Relaxed structures from a DFT study of P on Se's site in GeSe2 (I-42d)

They can include metastable forms and reference structures, such as a clean host or a free molecule. Learned potentials proposed many of the starting structures, and made any amorphous part.

A periodic cell (Ge16PSe31, charge -1), relaxed in r2SCAN+rVV10:
48
Lattice="-11.5864 0 0 0 -11.5864 0 -5.7932 -5.7932 9.6418" pbc="T T T"
Ge -11.593 -5.839 0.045
Ge -5.764 -5.8 0.019
Ge -11.487 -11.469 0.093
Se -1.414 -1.454 1.14
P -10.07 -10.105 1.177
Se -4.353 -10.148 1.198
Se -7.211 -7.244 1.221
Se -10.157 -4.343 1.215
Se -4.33 -4.338 1.214
Se -7.23 -1.449 1.198
Se -1.439 -7.235 1.278
Ge -11.504 -8.805 2.323
Ge -5.789 -8.709 2.421
Ge -11.583 -2.852 2.386
Ge -5.777 -2.881 2.405
Se -10.1 -13.006 3.572
Se -4.327 -13.025 3.605
Se -13.027 -10.134 3.619
Se -7.22 -10.137 3.645
Se -10.161 -7.295 3.63
Se -4.349 -7.278 3.635
Se -12.997 -4.298 3.63
Se -7.223 -4.32 3.61
Ge -14.463 -14.459 4.82
Ge -14.462 -8.717 4.822
Ge -8.693 -8.687 4.815
Ge -8.7 -2.888 4.801
Se -7.246 -13.059 6.028
Se -13.043 -13.021 6.045
Se -10.111 -10.168 6.026
Se -7.252 -7.266 6.048
Se -13.045 -7.233 6.006
Se -10.124 -4.355 5.99
Se -4.318 -4.324 6.011
Se -4.33 -10.14 6.055
Ge -8.669 -11.597 7.236
Ge -14.487 -5.798 7.227
Ge -8.671 -5.778 7.236
Ge -14.489 -11.585 7.269
Se -12.974 -15.952 8.374
Se -7.237 -15.947 8.436
Se -7.204 -10.176 8.436
Se -15.95 -7.188 8.428
Se -10.12 -7.235 8.439
Se -15.894 -13.055 8.493
Se -10.103 -13.033 8.46
Se -12.997 -10.154 8.451
Ge -11.579 -5.801 9.627

A periodic cell (Ge16PSe31, charge +1), relaxed in r2SCAN+rVV10:
48
Lattice="-11.5864 0 0 0 -11.5864 0 -5.7932 -5.7932 9.6418" pbc="T T T"
Ge -5.724 -5.735 0.026
Ge -6.037 -11.491 0.264
Se -1.211 -7.389 1.032
P -9.785 -10.669 1.119
Se -4.46 -10.038 1.198
Se -10.111 -4.316 1.182
Se -4.286 -4.265 1.198
Se -7.193 -7.105 1.296
Se -1.405 -1.382 1.253
Se -7.317 -1.528 1.396
Ge -11.202 -8.806 2.091
Ge -11.584 -2.922 2.405
Ge -5.751 -8.537 2.51
Ge -5.747 -2.936 2.491
Se -12.796 -10.097 3.39
Se -10.06 -7.28 3.493
Se -4.151 -7.168 3.582
Se -13.022 -4.388 3.573
Se -10.179 -13.058 3.652
Se -4.298 -13.051 3.665
Se -7.127 -10.027 3.729
Se -7.249 -4.339 3.689
Ge -14.184 -8.603 4.68
Ge -14.431 -2.941 4.828
Ge -8.685 -14.445 4.867
Ge -8.728 -8.675 4.854
Se -4.022 -10.173 5.769
Se -7.232 -12.998 6.048
Se -10.168 -10.17 5.984
Se -10.172 -4.305 6.036
Se -4.414 -4.334 5.96
Se -12.936 -7.074 6.087
Se -12.932 -13.259 6.159
Se -7.398 -7.263 6.192
Ge -14.296 -11.591 7.16
Ge -8.685 -11.544 7.23
Ge -14.716 -5.904 7.159
Ge -8.802 -5.729 7.329
Se -16.121 -7.485 8.142
Se -15.91 -12.921 8.277
Se -12.958 -10.118 8.425
Se -7.252 -10.094 8.444
Se -7.207 -15.978 8.49
Se -10.086 -12.993 8.482
Se -10.449 -7.03 8.495
Se -13.956 -15.939 9.097
Ge -5.719 -5.955 9.512
Ge -17.322 -11.526 9.56

A periodic cell (Ge16PSe31, charge +3), relaxed in r2SCAN+rVV10:
48
Lattice="-11.5864 0 0 0 -11.5864 0 -5.7932 -5.7932 9.6418" pbc="T T T"
Ge -11.454 -0.167 0.205
Se -1.3 -8.156 0.892
Se -7.21 -1.455 1.044
Se -1.688 -1.481 0.96
Se -4.365 -10.132 1.239
Se -7.153 -7.15 1.216
Se -4.283 -4.281 1.16
Se -10.369 -4.535 1.303
P -9.948 -11.071 1.94
Ge -11.908 -2.938 2.232
Ge -5.766 -2.85 2.302
Ge -5.663 -8.519 2.424
Ge -11.409 -9.261 2.666
Se -7.416 -4.184 3.395
Se -10.576 -12.775 3.494
Se -10.237 -7.375 3.479
Se -4.004 -7.139 3.452
Se -4.38 -13.044 3.618
Se -13.048 -4.338 3.739
Se -13.155 -10.326 3.839
Se -7.024 -9.893 3.794
Ge -8.633 -14.197 4.614
Ge -14.444 -8.643 4.907
Ge -8.642 -8.514 4.865
Ge -3.06 -2.949 4.885
Se -7.213 -12.821 5.872
Se -10.092 -4.027 5.891
Se -10.098 -9.998 6.019
Se -4.49 -4.547 5.978
Se -13.139 -13.182 6.115
Se -4.35 -10.067 6.103
Se -12.989 -7.176 6.095
Se -7.22 -6.983 6.055
Ge -8.742 -11.56 7.191
Ge -14.449 -11.535 7.244
Ge -8.622 -5.396 7.177
Ge -14.546 -5.847 7.29
Se -10.076 -6.872 8.296
Se -15.822 -13.074 8.434
Se -10.152 -13.034 8.377
Se -12.984 -10.096 8.394
Se -16.065 -7.352 8.35
Se -7.284 -10.287 8.548
Se -13.312 -15.856 8.557
Se -6.632 -15.633 8.595
Ge -11.67 -17.214 9.611
Ge -5.862 -11.833 9.603
Ge -11.532 -11.528 9.597

A periodic cell (Ge16PSe31, atomic moments summing to 0.5 μB), relaxed in r2SCAN+rVV10:
48
Lattice="-11.5864 0 0 0 -11.5864 0 -5.7932 -5.7932 9.6418" pbc="T T T"
Ge -5.816 -11.549 0.019
Ge -11.562 -5.812 0.002
Ge -5.762 -5.799 0.02
Se -1.43 -1.426 1.15
Se -4.364 -10.133 1.233
Se -1.376 -7.306 1.186
Se -7.21 -7.228 1.241
Se -10.128 -4.342 1.193
Se -4.333 -4.342 1.22
Se -7.22 -1.462 1.204
P -10.078 -10.315 1.32
Ge -11.492 -8.778 2.356
Ge -11.594 -2.884 2.356
Ge -5.772 -2.891 2.419
Ge -5.777 -8.674 2.453
Se -10.169 -13.014 3.584
Se -4.311 -13.041 3.613
Se -13.008 -10.158 3.588
Se -10.146 -7.269 3.615
Se -4.303 -7.255 3.645
Se -13.004 -4.333 3.59
Se -7.247 -4.311 3.616
Se -7.218 -10.105 3.672
Ge -8.69 -14.437 4.802
Ge -14.415 -8.701 4.815
Ge -14.452 -2.905 4.811
Ge -8.691 -8.66 4.85
Se -13 -13.072 6.037
Se -7.247 -13.005 6.012
Se -4.271 -10.16 6.018
Se -10.131 -10.126 6.045
Se -12.998 -7.234 6.032
Se -4.314 -4.356 5.996
Se -10.124 -4.322 6.003
Se -7.251 -7.234 6.072
Ge -14.438 -11.622 7.233
Ge -8.683 -11.571 7.239
Ge -14.488 -5.825 7.218
Ge -8.669 -5.734 7.24
Se -7.224 -15.885 8.447
Se -15.924 -13.05 8.421
Se -7.216 -10.158 8.45
Se -15.989 -7.249 8.355
Se -10.153 -7.164 8.425
Se -13.127 -15.934 8.496
Se -10.104 -13.028 8.457
Se -13.016 -10.173 8.453
Ge -17.332 -17.334 9.634

A periodic cell (Ge16PSe31, charge +2, atomic moments summing to 0.7 μB), relaxed in r2SCAN+rVV10:
48
Lattice="-11.5864 0 0 0 -11.5864 0 -5.7932 -5.7932 9.6418" pbc="T T T"
Ge -11.611 -5.965 0.086
Ge -11.571 -0.16 0.086
Se -1.708 -1.527 0.953
Se -4.273 -4.287 1.104
Se -7.179 -1.419 1.077
Se -4.314 -10.075 1.2
Se -1.306 -7.705 1.201
Se -7.18 -7.16 1.234
Se -10.28 -4.387 1.277
P -10.085 -10.981 1.822
Ge -11.873 -2.891 2.228
Ge -5.725 -2.843 2.276
Ge -5.714 -8.575 2.42
Ge -11.467 -9.099 2.629
Se -10.532 -12.717 3.431
Se -7.349 -4.194 3.393
Se -4.35 -13.032 3.602
Se -10.15 -7.373 3.584
Se -4.163 -7.179 3.573
Se -7.088 -10.013 3.7
Se -13.025 -4.318 3.687
Se -13.132 -10.256 3.831
Ge -8.595 -14.249 4.64
Ge -14.491 -8.678 4.942
Ge -8.591 -8.597 4.882
Ge -3.004 -2.926 4.854
Se -7.18 -12.871 5.886
Se -10.061 -4.125 5.854
Se -7.175 -7.061 6.004
Se -4.443 -4.467 5.975
Se -13.114 -13.138 6.079
Se -4.385 -10.137 6.113
Se -10.057 -10.049 6.067
Se -13.033 -7.2 6.096
Ge -8.604 -5.529 7.149
Ge -8.687 -11.596 7.221
Ge -14.497 -11.601 7.267
Ge -14.536 -5.811 7.292
Se -10.147 -6.937 8.259
Se -10.128 -13.054 8.397
Se -13.016 -10.152 8.405
Se -15.975 -7.334 8.402
Se -6.968 -15.843 8.452
Se -15.894 -13.091 8.491
Se -7.217 -10.289 8.523
Se -13.245 -15.846 8.55
Ge -11.614 -17.202 9.615
Ge -11.534 -11.562 9.603

A periodic cell (Ge16PSe31, charge +2, atomic moments summing to 0.7 μB), relaxed in r2SCAN+rVV10:
48
Lattice="-11.5864 0 0 0 -11.5864 0 -5.7932 -5.7932 9.6418" pbc="T T T"
Ge -5.714 -5.727 0.017
Ge -6.081 -11.503 0.299
Se -1.185 -7.449 0.927
P -9.774 -10.674 1.124
Se -4.479 -10.075 1.229
Se -10.122 -4.324 1.207
Se -4.304 -4.253 1.222
Se -7.194 -7.093 1.269
Se -1.412 -1.377 1.275
Se -7.362 -1.567 1.41
Ge -11.171 -8.812 2.078
Ge -11.597 -2.92 2.428
Ge -5.741 -8.498 2.499
Ge -5.782 -2.961 2.534
Se -12.768 -10.096 3.373
Se -10.075 -7.255 3.48
Se -4.076 -7.132 3.489
Se -10.129 -13.056 3.646
Se -13.022 -4.393 3.595
Se -4.328 -13.054 3.678
Se -7.1 -9.982 3.749
Se -7.28 -4.383 3.715
Ge -14.159 -8.581 4.649
Ge -8.755 -8.658 4.848
Ge -14.464 -2.947 4.833
Ge -8.67 -14.467 4.913
Se -4.009 -10.137 5.731
Se -10.162 -10.259 5.907
Se -4.426 -4.357 5.974
Se -12.94 -13.257 6.135
Se -7.208 -13.006 6.062
Se -12.931 -7.066 6.091
Se -10.195 -4.283 6.078
Se -7.45 -7.27 6.235
Ge -14.273 -11.535 7.124
Ge -8.666 -11.561 7.24
Ge -14.727 -5.928 7.171
Ge -8.846 -5.721 7.376
Se -16.151 -7.507 8.143
Se -15.863 -12.879 8.265
Se -12.895 -10.078 8.375
Se -7.27 -10.068 8.442
Se -7.184 -15.97 8.477
Se -10.076 -13.004 8.493
Se -10.47 -7.038 8.54
Se -13.958 -15.95 9.093
Ge -5.732 -11.497 9.531
Ge -17.301 -5.966 9.531

A periodic cell (Ge16PSe31, charge +1), relaxed in r2SCAN+rVV10:
48
Lattice="-11.5864 0 0 0 -11.5864 0 -5.7932 -5.7932 9.6418" pbc="T T T"
Ge -0.14 -11.376 0.022
P -10.64 -9.417 0.89
Se -0.875 -7.909 0.999
Se -4.354 -10.143 1.235
Se -7.25 -7.213 1.203
Se -4.344 -4.336 1.158
Se -7.241 -1.44 1.175
Se -1.466 -1.35 1.243
Se -10.109 -4.404 1.303
Ge -5.813 -8.682 2.389
Ge -11.603 -2.863 2.376
Ge -5.792 -2.893 2.358
Ge -11.404 -8.982 3.01
Se -7.336 -10.118 3.519
Se -13.045 -4.338 3.549
Se -4.365 -13.052 3.6
Se -10.126 -13.017 3.559
Se -4.339 -7.221 3.55
Se -7.232 -4.329 3.571
Se -13.18 -10.21 3.85
Se -10.201 -7.252 3.997
Ge -8.67 -2.88 4.763
Ge -2.926 -2.916 4.785
Ge -2.999 -8.597 4.921
Ge -8.562 -8.713 4.96
Se -10.145 -4.396 5.856
Se -13.016 -13.1 5.97
Se -7.213 -13.05 5.993
Se -4.388 -4.335 6.007
Se -4.391 -10.116 6.067
Se -7.149 -7.258 6.136
Se -13.13 -7.192 6.137
Se -10.02 -10.137 6.173
Ge -14.385 -11.529 7.117
Ge -8.755 -5.838 7.148
Ge -8.648 -11.706 7.298
Ge -14.548 -5.694 7.31
Se -7.425 -15.904 8.321
Se -15.799 -13 8.285
Se -12.952 -10.141 8.371
Se -10.221 -7.216 8.388
Se -13.068 -15.861 8.489
Se -10.122 -13.121 8.484
Se -15.967 -7.051 8.643
Se -7.26 -10.309 8.651
Ge -11.608 -17.337 9.639
Ge -17.188 -11.652 9.619
Ge -11.567 -11.611 9.622

A periodic cell (Ge32PSe63, charge +1), relaxed in r2SCAN+rVV10:
96
Lattice="0 -11.5864 -9.6418 -11.5864 0 -9.6418 11.5864 0 -9.6418" pbc="T T T"
Se -1.242 -10.156 -25.494
Ge 2.91 -8.671 -24.06
Se -4.218 -10.058 -23.092
Se -1.339 -7.22 -22.955
Se 1.445 -10.116 -22.889
Ge 2.876 -11.566 -21.672
Ge -2.994 -11.484 -21.664
Ge -2.848 -5.827 -21.75
Se 4.337 -10.144 -20.466
Se -4.314 -7.24 -20.518
Se 1.459 -7.212 -20.464
Se -1.442 -4.362 -20.519
Se -1.529 -10.105 -20.422
Se -8.264 -10.128 -19.794
Ge -0.039 -11.569 -19.285
Ge -5.709 -5.759 -19.292
Ge 0.004 -5.77 -19.275
Ge 0.024 -0.158 -19.339
Ge -6.083 -11.492 -19.066
P -9.853 -10.671 -18.075
Se 7.245 -10.159 -18.107
Se 1.411 -10.123 -18.095
Se -4.504 -10.043 -18.128
Se -1.433 -7.196 -18.052
Se 4.376 -7.221 -18.053
Se -4.304 -4.305 -18.058
Se -7.199 -7.114 -18.027
Se 1.421 -4.324 -18.032
Se -1.443 -1.446 -18.003
Ge -11.252 -8.815 -17.119
Ge -0.01 -8.676 -16.872
Ge 5.83 -8.693 -16.897
Ge -5.769 -2.87 -16.861
Ge -5.815 -8.577 -16.786
Ge -0.042 -2.933 -16.797
Ge 5.778 -2.945 -16.833
Se -10.037 -7.289 -15.776
Se 7.362 -7.268 -15.777
Se -1.518 -10.102 -15.715
Se 4.36 -10.138 -15.709
Se -7.2 -10.088 -15.612
Se 1.448 -7.256 -15.649
Se -4.331 -7.187 -15.599
Se 4.309 -4.366 -15.635
Se -7.207 -4.265 -15.591
Se -1.502 -4.333 -15.569
Se -4.359 -1.421 -15.621
Se 1.352 -1.487 -15.531
Ge 8.902 -8.668 -14.626
Ge 2.902 -8.726 -14.486
Ge 8.671 -2.925 -14.498
Ge -2.897 -8.669 -14.423
Ge -2.946 -2.867 -14.386
Ge 2.897 -2.906 -14.41
Se 1.321 -10.104 -13.346
Se -10.12 -4.385 -13.324
Se 7.265 -4.388 -13.279
Se -4.336 -10.112 -13.216
Se 4.383 -7.417 -13.178
Se -7.23 -7.246 -13.206
Se -1.453 -7.227 -13.221
Se 1.514 -4.418 -13.224
Se -4.37 -4.318 -13.172
Se 4.32 -1.423 -13.238
Se -7.35 -1.311 -13.191
Se -1.558 -1.443 -13.091
Ge 2.991 -5.852 -12.05
Ge -8.687 -5.782 -12.044
Ge -2.906 -5.786 -12.016
Se -10.372 -1.682 -11.049
Se 1.446 -7.219 -10.882
Se 4.397 -4.365 -10.866
Se 7.242 -1.456 -10.87
Se 1.407 -1.419 -10.856
Se -4.748 -1.164 -10.933
Se -1.399 -10.221 -10.834
Se -4.338 -7.233 -10.809
Se -7.261 -4.337 -10.831
Se -1.457 -4.345 -10.816
Ge 0.031 -5.769 -9.663
Ge 5.796 -0.016 -9.658
Ge -5.793 -5.777 -9.64
Se -1.258 -7.39 -8.521
Se -4.363 -4.28 -8.486
Se 1.455 -4.317 -8.451
Se 4.362 -1.473 -8.458
Se -1.472 -1.433 -8.44
Se -7.366 -1.534 -8.308
Ge -0.02 -2.896 -7.26
Se -1.46 -4.348 -6.074
Se 1.418 -1.44 -6.056
Se -4.39 -1.475 -6.011
Ge 2.871 -2.84 -4.818
Se -1.488 -1.451 -3.684
Ge 2.55 -0.072 -2.429
Ge -2.895 -0.02 -2.426

A periodic cell (Ge32PSe63, atomic moments summing to 0.5 μB), relaxed in r2SCAN+rVV10:
96
Lattice="0 -11.5864 -9.6418 -11.5864 0 -9.6418 11.5864 0 -9.6418" pbc="T T T"
Se -1.459 -10.151 -25.319
Ge -2.889 -8.7 -24.111
Se -4.34 -10.139 -22.904
Se 1.455 -10.134 -22.895
Se -1.461 -7.246 -22.901
Ge 2.891 -5.791 -21.692
Se -7.3 -10.153 -20.474
Se -1.464 -10.153 -20.482
Se 4.337 -10.151 -20.488
Se -4.354 -7.236 -20.493
Se 1.442 -7.227 -20.487
Se -1.459 -4.358 -20.496
Ge -5.825 -11.578 -19.28
Ge -11.552 -11.545 -19.253
Ge -0.01 -5.79 -19.285
Ge 5.788 -5.793 -19.285
Se -4.378 -10.139 -18.078
Se 1.43 -10.142 -18.084
Se 7.228 -10.142 -18.089
Se -7.242 -7.238 -18.07
Se -1.444 -7.241 -18.08
Se 4.354 -7.242 -18.077
Se -4.361 -4.348 -18.084
Se 1.424 -4.338 -18.078
Se -1.441 -1.43 -18.097
P -10.092 -10.211 -18.025
Ge -11.54 -8.769 -16.904
Ge -5.807 -8.691 -16.866
Ge -0.005 -8.692 -16.879
Ge 5.793 -8.696 -16.878
Ge -0.026 -2.889 -16.888
Se -7.256 -10.127 -15.658
Se -1.458 -10.126 -15.677
Se 4.342 -10.137 -15.681
Se -10.177 -7.268 -15.654
Se -4.356 -7.253 -15.666
Se 1.446 -7.258 -15.676
Se 7.241 -7.262 -15.67
Se -7.247 -4.338 -15.673
Se -1.458 -4.328 -15.671
Se 4.318 -4.325 -15.683
Se -4.352 -1.458 -15.672
Se 1.403 -1.444 -15.656
Ge -8.702 -8.676 -14.46
Ge -2.898 -8.687 -14.465
Ge 2.894 -8.701 -14.475
Ge -2.91 -2.896 -14.462
Ge 2.885 -2.885 -14.466
Se -4.326 -10.137 -13.253
Se 1.452 -10.148 -13.276
Se -1.464 -7.23 -13.269
Se 4.332 -7.246 -13.274
Se -10.132 -4.349 -13.263
Se -4.344 -4.343 -13.251
Se 1.45 -4.346 -13.258
Se 7.244 -4.348 -13.264
Se -7.259 -1.447 -13.271
Se 4.325 -1.445 -13.26
Se -7.258 -7.241 -13.25
Se -1.476 -1.46 -13.239
Ge -2.903 -5.795 -12.051
Ge 2.893 -5.808 -12.059
Ge 8.681 -5.799 -12.059
Ge -2.914 -0.002 -12.046
Ge 2.887 0 -12.049
Se 1.42 -7.249 -10.865
Se -10.191 -1.445 -10.882
Se 1.438 -1.441 -10.85
Se 7.241 -1.437 -10.865
Se -1.449 -10.143 -10.838
Se -4.348 -7.233 -10.844
Se -7.252 -4.353 -10.84
Se -1.451 -4.371 -10.833
Se 4.323 -4.367 -10.839
Se -4.381 -1.428 -10.85
Ge 5.794 -0.004 -9.653
Ge -0.012 -5.817 -9.628
Ge 5.787 -5.799 -9.642
Ge -0.009 -0.005 -9.642
Se -1.418 -7.295 -8.431
Se 1.432 -4.362 -8.439
Se -4.364 -4.342 -8.438
Se -1.445 -1.454 -8.438
Se 4.355 -1.454 -8.447
Se -7.252 -1.448 -8.434
Ge -5.804 -2.894 -7.237
Ge -0.007 -2.91 -7.239
Ge 5.789 -2.9 -7.234
Se -1.459 -4.341 -6.033
Se -4.357 -1.459 -6.028
Se 1.442 -1.472 -6.038
Ge -2.905 -2.898 -4.828
Ge 2.891 -2.902 -4.825
Se -1.457 -1.456 -3.629
Ge -2.88 0 -2.412
Ge 2.87 -0.025 -2.417

A periodic cell (Ge16PSe31, charge -1), relaxed in r2SCAN+rVV10:
48
Lattice="-11.5864 0 0 0 -11.5864 0 -5.7932 -5.7932 9.6418" pbc="T T T"
Ge -11.603 -5.839 0.038
Ge -11.5 -11.469 0.096
Se -1.422 -1.457 1.12
P -10.074 -10.102 1.17
Se -4.357 -10.143 1.2
Se -7.235 -7.259 1.192
Se -10.16 -4.352 1.2
Se -4.357 -4.359 1.218
Se -7.239 -1.434 1.213
Se -1.441 -7.219 1.302
Ge -11.515 -8.803 2.31
Ge -5.796 -8.697 2.414
Ge -11.599 -2.866 2.369
Ge -5.796 -2.892 2.408
Se -10.113 -13.01 3.537
Se -4.343 -13.04 3.609
Se -13.043 -10.138 3.597
Se -7.241 -10.122 3.634
Se -10.191 -7.284 3.614
Se -4.353 -7.258 3.621
Se -13.016 -4.31 3.618
Se -7.246 -4.327 3.611
Ge -14.483 -14.479 4.823
Ge -8.709 -8.666 4.807
Ge -2.887 -8.709 4.806
Ge -8.722 -2.886 4.793
Se -13.064 -13.03 6.049
Se -7.27 -13.04 6.005
Se -10.129 -10.147 6.012
Se -4.346 -10.126 6.044
Se -13.049 -7.232 5.998
Se -10.13 -4.356 6.005
Se -4.331 -4.346 6.024
Se -7.259 -7.264 6.057
Ge -8.69 -11.584 7.225
Ge -14.497 -5.816 7.237
Ge -14.519 -11.594 7.262
Ge -8.678 -5.779 7.25
Se -13.037 -15.944 8.416
Se -10.134 -13.024 8.44
Se -7.204 -10.176 8.419
Se -13.033 -10.147 8.43
Se -15.983 -7.197 8.425
Se -10.17 -7.23 8.409
Se -7.248 -15.94 8.462
Se -15.887 -13.072 8.53
Ge -11.593 -11.589 9.639
Ge -11.596 -5.789 9.631

A periodic cell (Ge32PSe63, charge -1), relaxed in r2SCAN+rVV10:
96
Lattice="0 -11.5864 -9.6418 -11.5864 0 -9.6418 11.5864 0 -9.6418" pbc="T T T"
Se -1.457 -10.139 -25.342
Ge -2.878 -8.712 -24.13
Se -4.329 -10.126 -22.884
Se 1.466 -10.145 -22.909
Se -1.461 -7.239 -22.915
Ge 8.708 -11.571 -21.663
Ge -2.894 -5.803 -21.697
Se -7.22 -10.151 -20.514
Se -1.443 -10.152 -20.488
Se 4.337 -10.153 -20.481
Se -4.35 -7.235 -20.49
Se 1.446 -7.227 -20.491
Se -1.459 -4.356 -20.482
Ge -5.795 -11.585 -19.288
Ge -5.796 -5.798 -19.279
Ge 0.002 -5.787 -19.281
Ge -11.485 -11.472 -19.183
Se -1.415 -1.461 -18.152
P -10.059 -10.13 -18.089
Se -4.357 -10.136 -18.079
Se 1.439 -10.138 -18.079
Se 7.233 -10.139 -18.079
Se -7.232 -7.247 -18.073
Se -1.434 -7.248 -18.083
Se 4.362 -7.244 -18.083
Se 1.433 -4.35 -18.066
Se -4.357 -4.345 -18.079
Ge -11.49 -8.811 -16.971
Ge -5.793 -8.692 -16.863
Ge 0.004 -8.69 -16.871
Ge 5.796 -8.693 -16.869
Ge -5.789 -2.899 -16.865
Ge -0.011 -2.865 -16.896
Se -1.442 -10.128 -15.667
Se 4.337 -10.128 -15.672
Se -10.185 -7.283 -15.657
Se -4.329 -7.253 -15.675
Se 1.455 -7.249 -15.676
Se -7.243 -4.338 -15.667
Se -1.425 -4.326 -15.666
Se 4.339 -4.327 -15.671
Se -4.339 -1.46 -15.667
Se 1.475 -1.438 -15.711
Se -7.22 -10.127 -15.64
Se 7.226 -7.257 -15.648
Ge -8.702 -8.677 -14.483
Ge -2.893 -8.694 -14.457
Ge 2.894 -8.691 -14.459
Ge -8.683 -2.894 -14.459
Ge -2.885 -2.9 -14.469
Ge 2.875 -2.893 -14.47
Se -4.326 -10.15 -13.264
Se -1.455 -7.24 -13.262
Se 4.325 -7.226 -13.265
Se -10.121 -4.341 -13.254
Se -4.316 -4.347 -13.254
Se 1.449 -4.346 -13.25
Se 7.255 -4.344 -13.256
Se 4.325 -1.463 -13.251
Se -7.256 -1.431 -13.269
Se 1.465 -10.129 -13.244
Se -7.258 -7.254 -13.245
Se -1.458 -1.453 -13.25
Ge -8.684 -5.793 -12.051
Ge -2.897 0 -12.052
Ge 2.893 -0.002 -12.053
Ge -2.885 -5.798 -12.042
Ge 2.876 -5.802 -12.035
Ge -8.704 -0.013 -12.03
Se -10.183 -1.411 -10.859
Se 7.225 -1.439 -10.863
Se -1.455 -10.145 -10.809
Se 1.487 -7.26 -10.787
Se -4.34 -7.236 -10.845
Se -7.241 -4.353 -10.841
Se -1.421 -4.375 -10.846
Se 4.341 -4.361 -10.843
Se -4.331 -1.439 -10.832
Se 1.453 -1.443 -10.838
Ge -5.788 -5.794 -9.646
Ge -0.007 -5.833 -9.609
Ge 0.003 -0.002 -9.64
Ge 5.796 -0.002 -9.642
Se -1.42 -7.225 -8.351
Se -4.356 -4.348 -8.432
Se 1.434 -4.337 -8.447
Se -7.237 -1.437 -8.433
Se -1.435 -1.44 -8.424
Se 4.361 -1.445 -8.424
Ge -5.798 -2.892 -7.235
Ge 0 -2.904 -7.229
Se -1.461 -4.336 -6.032
Se -4.352 -1.456 -6.022
Se 1.445 -1.463 -6.021
Ge -2.894 -2.887 -4.817
Se -1.462 -1.452 -3.599

A periodic cell (Ge16PSe31, charge +1), relaxed in r2SCAN+rVV10:
48
Lattice="-11.5864 0 0 0 -11.5864 0 -5.7932 -5.7932 9.6418" pbc="T T T"
Ge -11.544 -5.944 0.093
Ge -11.606 -0.148 0.058
Se -1.692 -1.573 0.935
Se -4.277 -4.294 1.11
Se -7.186 -1.426 1.078
Se -4.36 -10.093 1.21
Se -1.222 -7.619 1.242
Se -7.198 -7.155 1.236
Se -10.215 -4.329 1.254
P -10.095 -10.978 1.79
Ge -11.843 -2.9 2.227
Ge -5.729 -2.85 2.281
Ge -5.758 -8.613 2.426
Ge -11.425 -9.066 2.595
Se -10.539 -12.692 3.414
Se -7.35 -4.197 3.404
Se -4.333 -13.032 3.579
Se -10.115 -7.379 3.616
Se -4.276 -7.198 3.6
Se -7.148 -10.068 3.677
Se -12.997 -4.33 3.688
Se -13.117 -10.223 3.782
Ge -8.607 -14.256 4.655
Ge -2.964 -2.914 4.832
Ge -14.505 -8.649 4.879
Ge -8.592 -8.643 4.905
Se -7.181 -12.882 5.904
Se -10.042 -4.16 5.875
Se -13.074 -13.104 6.047
Se -13.056 -7.173 6.047
Se -4.423 -4.348 6.012
Se -10.058 -10.084 6.107
Se -4.352 -10.135 6.074
Se -7.179 -7.14 6.056
Ge -14.464 -11.583 7.235
Ge -14.551 -5.769 7.245
Ge -8.584 -5.588 7.171
Ge -8.678 -11.622 7.258
Se -10.207 -6.982 8.217
Se -15.872 -13.061 8.446
Se -10.145 -13.086 8.397
Se -13 -10.151 8.414
Se -15.968 -7.294 8.367
Se -13.234 -15.842 8.527
Se -7.133 -15.866 8.557
Se -7.237 -10.301 8.577
Ge -11.625 -17.222 9.584
Ge -11.53 -11.58 9.606
